Relaxed structures: InGaPSb

In InGaPSb, one In atom in 9 (next to 1 P and 3 Sb) was replaced by Al, Cd or Pb. All runs used one cell of 36 atoms, in which the atoms and the lattice relaxed.

InGaPSb (Cm), relaxed in r2SCAN+SOC:
{"group": "Cm", "cell": {"a": 14.07, "b": 4.246, "c": 12.07, "beta": 115.6}, "sites": [["Ga", "2a", 0.0174, 0, 0.5232], ["Ga", "2a", 0.1754, 0.5, 0.8356], ["Ga", "2a", 0.4974, 0.5, 0.0092], ["In", "2a", 0.1651, 0.5, 0.3113], ["In", "2a", 0.3211, 0, 0.1468], ["In", "2a", 0.3226, 0, 0.6743], ["P", "2a", 0.1566, 0, 0.1894], ["P", "2a", 0.1637, 0, 0.7226], ["P", "2a", 0.3332, 0.5, 0.0275], ["Sb", "2a", 0.0008, 0.5, 0.3834], ["Sb", "2a", 0.0092, 0.5, 0.8885], ["Sb", "2a", 0.3374, 0.5, 0.5382]]}

InGaPSb (Cm), relaxed in HISS+SOC:
{"group": "Cm", "cell": {"a": 13.978, "b": 4.216, "c": 11.987, "beta": 115.6}, "sites": [["Ga", "2a", 0.0171, 0, 0.5226], ["Ga", "2a", 0.1752, 0.5, 0.8354], ["Ga", "2a", 0.4973, 0.5, 0.0093], ["In", "2a", 0.1654, 0.5, 0.3117], ["In", "2a", 0.3211, 0, 0.1472], ["In", "2a", 0.3229, 0, 0.6741], ["P", "2a", 0.157, 0, 0.19], ["P", "2a", 0.164, 0, 0.7221], ["P", "2a", 0.3329, 0.5, 0.0281], ["Sb", "2a", 0.0009, 0.5, 0.3829], ["Sb", "2a", 0.0089, 0.5, 0.8883], ["Sb", "2a", 0.3374, 0.5, 0.5383]]}

Al substituting for In (next to 1 P and 3 Sb) in InGaPSb (Cm), 1 in 9, relaxed in r2SCAN:
36
Lattice="-7.0033 -6.3533 0.0289 -7.0033 6.3533 0.0289 5.1378 0 -10.8638" pbc="T T T"
Ga -1.939 -2.12 -10.756
Ga 5.064 0.002 -10.785
Ga -1.952 2.118 -10.739
P 2.668 -0.003 -10.557
P -4.336 -2.115 -10.528
P -4.357 2.118 -10.538
In 1.876 -2.119 -9.264
In 1.875 2.118 -9.256
In -5.127 0.001 -9.235
P -0.648 -2.118 -8.789
P -7.651 0 -8.76
P -0.66 2.118 -8.774
In -1.136 -4.236 -7.454
In -1.158 -0.005 -7.437
In -1.158 4.241 -7.437
Sb -3.821 -4.236 -6.665
Sb -3.847 -0.019 -6.664
Sb -3.847 4.254 -6.664
Ga -4.259 2.118 -5.154
Ga -4.349 -2.133 -5.137
Ga -11.353 0.015 -5.108
Sb -6.87 2.118 -4.972
Sb -6.962 -2.217 -4.909
Sb 0.042 0.099 -4.938
In -0.805 -2.109 -3.538
In -7.808 -0.009 -3.509
Al -0.824 2.118 -3.516
P -3.285 -2.123 -2.996
P -10.288 0.005 -2.967
P -3.155 2.118 -3.02
Ga -10.673 -2.123 -1.752
Ga -3.67 0.006 -1.781
Ga -10.733 2.118 -1.75
Sb -6.363 -4.236 -1.273
Sb -6.28 0.011 -1.194
Sb -6.28 4.224 -1.194

Al substituting for In (next to 1 P and 3 Sb) in InGaPSb (Cm), 1 in 9, relaxed in PBEsol:
36
Lattice="-6.9767 -6.3211 0.0286 -6.9767 6.3211 0.0286 5.1181 0 -10.8307" pbc="T T T"
Ga -1.939 -2.11 -10.72
Ga 5.038 0.003 -10.749
Ga -1.953 2.107 -10.705
P -4.323 -2.105 -10.493
P 2.654 -0.002 -10.522
P -4.344 2.107 -10.504
In 1.867 -2.107 -9.238
In -5.11 0 -9.21
In 1.864 2.107 -9.231
P -0.645 -2.107 -8.762
P -7.621 0 -8.733
P -0.658 2.107 -8.749
In -1.133 -4.214 -7.432
In -1.155 -0.005 -7.417
In -1.155 4.219 -7.417
Sb -3.81 -4.214 -6.651
Sb -3.835 -0.019 -6.65
Sb -3.835 4.233 -6.65
Ga -4.325 -2.122 -5.119
Ga -11.302 0.015 -5.091
Ga -4.233 2.107 -5.135
Sb -6.839 2.107 -4.961
Sb -6.932 -2.207 -4.9
Sb 0.045 0.1 -4.929
In -0.804 -2.098 -3.524
In -7.781 -0.009 -3.495
Al -0.829 2.107 -3.497
P -3.272 -2.112 -2.983
P -10.249 0.005 -2.955
P -3.153 2.107 -3.002
Ga -3.651 0.005 -1.778
Ga -10.627 -2.112 -1.749
Ga -10.685 2.107 -1.747
Sb -6.332 -4.214 -1.269
Sb -6.253 0.01 -1.192
Sb -6.253 4.204 -1.192

Al substituting for In (next to 1 P and 3 Sb) in InGaPSb (Cm), 1 in 9, relaxed in r2SCAN+SOC:
36
Lattice="-7.0018 -6.352 0.029 -7.0018 6.352 0.029 5.1369 0 -10.8613" pbc="T T T"
Ga -1.939 -2.12 -10.753
Ga 5.063 0.002 -10.782
Ga -1.951 2.117 -10.736
P 2.667 -0.003 -10.554
P -4.335 -2.115 -10.525
P -4.356 2.117 -10.535
In 1.876 -2.118 -9.262
In 1.875 2.117 -9.254
In -5.126 0.001 -9.233
P -0.647 -2.118 -8.786
P -7.649 0 -8.757
P -0.659 2.117 -8.772
In -1.136 -4.235 -7.452
In -1.157 -0.005 -7.435
In -1.157 4.24 -7.435
Sb -3.82 -4.235 -6.664
Sb -3.845 -0.018 -6.664
Sb -3.845 4.253 -6.664
Ga -4.259 2.117 -5.153
Ga -4.348 -2.132 -5.137
Ga -11.35 0.015 -5.108
Sb -6.869 2.117 -4.97
Sb -6.96 -2.216 -4.908
Sb 0.042 0.098 -4.937
In -0.805 -2.109 -3.537
In -7.807 -0.009 -3.508
Al -0.824 2.117 -3.516
P -3.284 -2.123 -2.996
P -10.286 0.005 -2.967
P -3.154 2.117 -3.019
Ga -10.671 -2.123 -1.752
Ga -3.669 0.006 -1.781
Ga -10.731 2.117 -1.749
Sb -6.362 -4.235 -1.273
Sb -6.279 0.011 -1.193
Sb -6.279 4.223 -1.193

Al substituting for In (next to 1 P and 3 Sb) in InGaPSb (Cm), 1 in 9, relaxed in HISS+SOC:
36
Lattice="-6.9581 -6.3059 0.0292 -6.9581 6.3059 0.0292 5.1054 0 -10.797" pbc="T T T"
Ga -1.929 -2.105 -10.684
Ga 5.029 0.003 -10.713
Ga -1.941 2.102 -10.669
P -4.315 -2.1 -10.456
P 2.643 -0.002 -10.485
P -4.335 2.102 -10.466
In 1.864 -2.103 -9.203
In -5.095 0.001 -9.174
In 1.862 2.102 -9.196
P -0.639 -2.102 -8.727
P -7.597 0 -8.697
P -0.651 2.102 -8.714
In -1.128 -4.204 -7.404
In -1.148 -0.004 -7.389
In -1.148 4.208 -7.389
Sb -3.792 -4.204 -6.632
Sb -3.817 -0.017 -6.63
Sb -3.817 4.221 -6.63
Ga -4.319 -2.117 -5.114
Ga -11.277 0.015 -5.085
Ga -4.236 2.102 -5.128
Sb -6.915 -2.196 -4.882
Sb 0.043 0.094 -4.911
Sb -6.83 2.102 -4.94
In -0.795 -2.093 -3.515
In -7.753 -0.009 -3.486
Al -0.817 2.102 -3.495
P -3.257 -2.107 -2.984
P -10.215 0.005 -2.955
P -3.139 2.102 -3.004
Ga -3.649 0.005 -1.772
Ga -10.607 -2.107 -1.743
Ga -10.662 2.102 -1.742
Sb -6.32 -4.204 -1.263
Sb -6.243 0.01 -1.186
Sb -6.243 4.194 -1.186

Cd substituting for In (next to 1 P and 3 Sb) in InGaPSb (Cm), 1 in 9, relaxed in r2SCAN:
36
Lattice="-7.0649 -6.2904 0.0466 -7.0649 6.2904 0.0466 5.2103 0 -10.9635" pbc="T T T"
Ga 5.124 0.028 -10.863
Ga -1.941 -2.125 -10.816
Ga -1.949 2.097 -10.821
P 2.714 0.007 -10.657
P -4.351 -2.103 -10.61
P -4.344 2.097 -10.602
In 1.92 -2.092 -9.338
In -5.145 -0.005 -9.291
In 1.908 2.097 -9.338
P -0.62 -2.093 -8.865
P -0.629 2.097 -8.872
P -7.685 -0.004 -8.819
In -1.146 -4.194 -7.531
In -1.131 0.001 -7.508
In -1.131 4.193 -7.508
Sb -3.828 -4.194 -6.728
Sb -3.829 0.011 -6.72
Sb -3.829 4.183 -6.72
Ga -4.328 -2.091 -5.177
Ga -4.351 2.097 -5.153
Ga -11.392 -0.006 -5.13
Sb 0.143 0.082 -5.058
Sb -6.922 -2.179 -5.011
Sb -6.962 2.097 -5.014
In -0.808 -2.044 -3.545
In -7.873 -0.053 -3.499
Cd -0.904 2.097 -3.468
P -3.296 -2.087 -3.013
P -10.36 -0.009 -2.967
P -3.353 2.097 -2.999
Ga -3.745 0.015 -1.772
Ga -10.81 -2.112 -1.726
Ga -10.797 2.097 -1.713
Sb -6.338 -4.194 -1.218
Sb -6.355 -0.015 -1.178
Sb -6.355 4.209 -1.178

Cd substituting for In (next to 1 P and 3 Sb) in InGaPSb (Cm), 1 in 9, relaxed in PBEsol:
36
Lattice="-7.0289 -6.2589 0.0445 -7.0289 6.2589 0.0445 5.1808 0 -10.9167" pbc="T T T"
Ga -1.938 -2.117 -10.771
Ga 5.091 0.03 -10.816
Ga -1.946 2.086 -10.78
P -4.334 -2.094 -10.563
P 2.695 0.007 -10.607
P -4.328 2.086 -10.556
In 1.906 -2.081 -9.3
In -5.123 -0.005 -9.256
In 1.891 2.086 -9.298
P -0.617 -2.081 -8.829
P -7.646 -0.005 -8.784
P -0.63 2.086 -8.836
In -1.141 -4.173 -7.504
In -1.128 0.001 -7.477
In -1.128 4.172 -7.477
Sb -3.814 -4.173 -6.706
Sb -3.817 0.01 -6.696
Sb -3.817 4.162 -6.696
Ga -4.3 -2.081 -5.152
Ga -11.329 -0.006 -5.108
Ga -4.325 2.086 -5.13
Sb -6.889 -2.188 -4.992
Sb 0.14 0.102 -5.036
Sb -6.929 2.086 -4.999
In -0.802 -2.027 -3.538
In -7.831 -0.059 -3.493
Cd -0.91 2.086 -3.444
P -3.276 -2.077 -2.996
P -10.305 -0.009 -2.951
P -3.336 2.086 -2.981
Ga -3.723 0.012 -1.764
Ga -10.752 -2.098 -1.719
Ga -10.735 2.086 -1.711
Sb -6.304 -4.173 -1.224
Sb -6.321 -0.018 -1.179
Sb -6.321 4.19 -1.179

Cd substituting for In (next to 1 P and 3 Sb) in InGaPSb (Cm), 1 in 9, relaxed in r2SCAN+SOC:
36
Lattice="-7.0578 -6.2911 0.0472 -7.0578 6.2911 0.0472 5.2059 0 -10.9669" pbc="T T T"
Ga 5.119 0.029 -10.865
Ga -1.938 -2.126 -10.818
Ga -1.946 2.097 -10.824
P 2.71 0.006 -10.659
P -4.348 -2.103 -10.612
P -4.342 2.097 -10.605
In 1.92 -2.093 -9.34
In -5.138 -0.004 -9.292
In 1.908 2.097 -9.34
P -0.62 -2.093 -8.866
P -0.629 2.097 -8.873
P -7.678 -0.004 -8.819
In -1.142 -4.194 -7.532
In -1.126 0 -7.51
In -1.126 4.194 -7.51
Sb -3.824 -4.194 -6.728
Sb -3.823 0.011 -6.72
Sb -3.823 4.183 -6.72
Ga -4.321 -2.09 -5.179
Ga -4.342 2.097 -5.154
Ga -11.379 -0.007 -5.132
Sb 0.141 0.081 -5.059
Sb -6.917 -2.178 -5.012
Sb -6.954 2.097 -5.014
In -0.806 -2.045 -3.547
In -7.864 -0.052 -3.5
Cd -0.9 2.097 -3.473
P -3.293 -2.088 -3.014
P -10.35 -0.009 -2.967
P -3.347 2.097 -2.999
Ga -3.742 0.015 -1.773
Ga -10.8 -2.112 -1.726
Ga -10.788 2.097 -1.714
Sb -6.336 -4.194 -1.219
Sb -6.351 -0.016 -1.178
Sb -6.351 4.21 -1.178

Pb substituting for In (next to 1 P and 3 Sb) in InGaPSb (Cm), 1 in 9, relaxed in r2SCAN:
36
Lattice="-7.0645 -6.4113 0.0398 -7.0645 6.4113 0.0398 5.1995 0 -10.9273" pbc="T T T"
Ga -1.972 -2.123 -10.783
Ga 5.092 -0.015 -10.823
Ga -1.957 2.137 -10.781
P -4.378 -2.135 -10.57
P 2.687 -0.002 -10.61
P -4.365 2.137 -10.566
In 1.9 -2.14 -9.317
In -5.165 0.003 -9.277
In 1.906 2.137 -9.324
P -0.645 -2.141 -8.831
P -7.71 0.004 -8.791
P -0.629 2.137 -8.832
In -1.161 -4.274 -7.507
In -1.165 0.005 -7.526
In -1.165 4.269 -7.526
Sb -3.849 -4.274 -6.702
Sb -3.847 0.011 -6.695
Sb -3.847 4.263 -6.695
Ga -4.291 -2.138 -5.178
Ga -4.361 2.137 -5.17
Sb 0.154 -0.091 -5.082
Ga -11.356 0.001 -5.139
Sb -6.911 -2.046 -5.042
Sb -6.977 2.137 -4.993
Pb -0.794 2.137 -3.562
In -0.818 -2.152 -3.518
In -7.882 0.014 -3.478
P -3.31 -2.134 -2.996
P -10.375 -0.003 -2.956
P -3.41 2.137 -2.971
Ga -3.739 -0.013 -1.777
Ga -10.757 2.137 -1.752
Ga -10.804 -2.124 -1.737
Sb -6.353 0 -1.161
Sb -6.353 4.274 -1.161
Sb -6.295 -4.274 -1.096

Pb substituting for In (next to 1 P and 3 Sb) in InGaPSb (Cm), 1 in 9, relaxed in PBEsol:
36
Lattice="-7.028 -6.3864 0.0385 -7.028 6.3864 0.0385 5.1709 0 -10.8718" pbc="T T T"
Ga 5.058 -0.018 -10.77
Ga -1.97 -2.111 -10.732
Ga -1.957 2.129 -10.726
P 2.668 -0.004 -10.551
P -4.36 -2.125 -10.513
P -4.351 2.129 -10.509
In 1.882 -2.132 -9.275
In 1.892 2.129 -9.282
In -5.146 0.003 -9.236
P -0.644 -2.135 -8.787
P -0.627 2.129 -8.786
P -7.672 0.006 -8.748
In -1.154 -4.258 -7.47
In -1.164 0.005 -7.494
In -1.164 4.253 -7.494
Sb -3.834 -4.258 -6.673
Sb -3.836 0.01 -6.666
Sb -3.836 4.248 -6.666
Ga -4.263 -2.132 -5.151
Sb 0.15 -0.102 -5.059
Ga -11.291 0.003 -5.112
Ga -4.326 2.129 -5.142
Sb -6.878 -2.026 -5.021
Sb -6.936 2.129 -4.969
Pb -0.779 2.129 -3.556
In -0.819 -2.149 -3.494
In -7.847 0.02 -3.455
P -3.298 -2.127 -2.971
P -3.373 2.129 -2.952
P -10.326 -0.002 -2.933
Ga -3.71 -0.012 -1.772
Ga -10.738 -2.117 -1.733
Ga -10.702 2.129 -1.746
Sb -6.312 0.004 -1.155
Sb -6.312 4.253 -1.155
Sb -6.265 -4.258 -1.091

Pb substituting for In (next to 1 P and 3 Sb) in InGaPSb (Cm), 1 in 9, relaxed in r2SCAN+SOC:
36
Lattice="-7.0621 -6.4099 0.0398 -7.0621 6.4099 0.0398 5.1978 0 -10.9219" pbc="T T T"
Ga -1.973 -2.121 -10.778
Ga 5.089 -0.016 -10.817
Ga -1.958 2.137 -10.776
P -4.377 -2.135 -10.565
P 2.685 -0.002 -10.605
P -4.365 2.137 -10.561
In 1.898 -2.139 -9.313
In -5.164 0.003 -9.274
In 1.905 2.137 -9.32
P -0.645 -2.141 -8.825
P -7.707 0.004 -8.786
P -0.629 2.137 -8.827
In -1.16 -4.273 -7.502
In -1.166 0.006 -7.522
In -1.166 4.267 -7.522
Sb -3.847 -4.273 -6.699
Sb -3.847 0.011 -6.692
Sb -3.847 4.262 -6.692
Ga -4.29 -2.138 -5.176
Ga -4.357 2.137 -5.167
Sb 0.152 -0.088 -5.076
Ga -11.352 0.002 -5.136
Sb -6.91 -2.049 -5.036
Sb -6.973 2.137 -4.99
Pb -0.788 2.137 -3.559
In -0.818 -2.151 -3.516
In -7.88 0.015 -3.476
P -3.309 -2.133 -2.994
P -10.371 -0.003 -2.954
P -3.401 2.137 -2.971
Ga -3.736 -0.012 -1.778
Ga -10.753 2.137 -1.754
Ga -10.798 -2.125 -1.738
Sb -6.35 0.001 -1.161
Sb -6.35 4.272 -1.161
Sb -6.295 -4.273 -1.096
